Relaxed structures: CdZnO2

Films of CdZnO2 with (110) faces were cut to different thicknesses. Each has the bulk's composition, and bare surfaces. Indices refer to the conventional cell of the ordered crystal (P4/mmm). On the cubic axes of the simpler crystal in which Cd and Zn aren't told apart, (110) is of the type {100}. The in-plane lattice was held at the bulk's, and all atoms relaxed.

The (110) surface of CdZnO2 (P4/mmm), 4.5 Å film, relaxed in PBEsol (Quantum ESPRESSO):
8
Lattice="4.511 0 0 0 4.5261 0 0 0 15.2665" pbc="T T F"
Cd 2.256 0 6.418
O 2.256 2.263 6.435
O 0 0 6.58
Zn 0 2.263 6.672
Zn 0 0 8.595
O 0 2.263 8.687
O 2.256 0 8.832
Cd 2.256 2.263 8.849

The (110) surface of CdZnO2 (P4/mmm), 6.8 Å film, relaxed in PBEsol (Quantum ESPRESSO):
12
Lattice="4.511 0 0 0 4.5261 0 0 0 17.5331" pbc="T T F"
Cd 2.256 0 6.416
O 2.256 2.263 6.397
O 0 0 6.7
Zn 0 2.263 6.708
Zn 0 0 8.767
O 2.256 0 8.767
O 0 2.263 8.767
Cd 2.256 2.263 8.767
O 0 0 10.833
Zn 0 2.263 10.825
Cd 2.256 0 11.117
O 2.256 2.263 11.136

The (110) surface of CdZnO2 (P4/mmm), 9.1 Å film, relaxed in PBEsol (Quantum ESPRESSO):
16
Lattice="4.511 0 0 0 4.5261 0 0 0 19.7996" pbc="T T F"
Cd 2.256 0 6.404
O 2.256 2.263 6.397
O 0 0 6.73
Zn 0 2.263 6.764
Zn 0 0 8.793
O 2.256 0 8.75
O 0 2.263 8.843
Cd 2.256 2.263 8.753
O 0 0 10.957
Cd 2.256 0 11.047
Zn 0 2.263 11.007
O 2.256 2.263 11.049
Zn 0 0 13.036
O 0 2.263 13.069
O 2.256 0 13.402
Cd 2.256 2.263 13.395
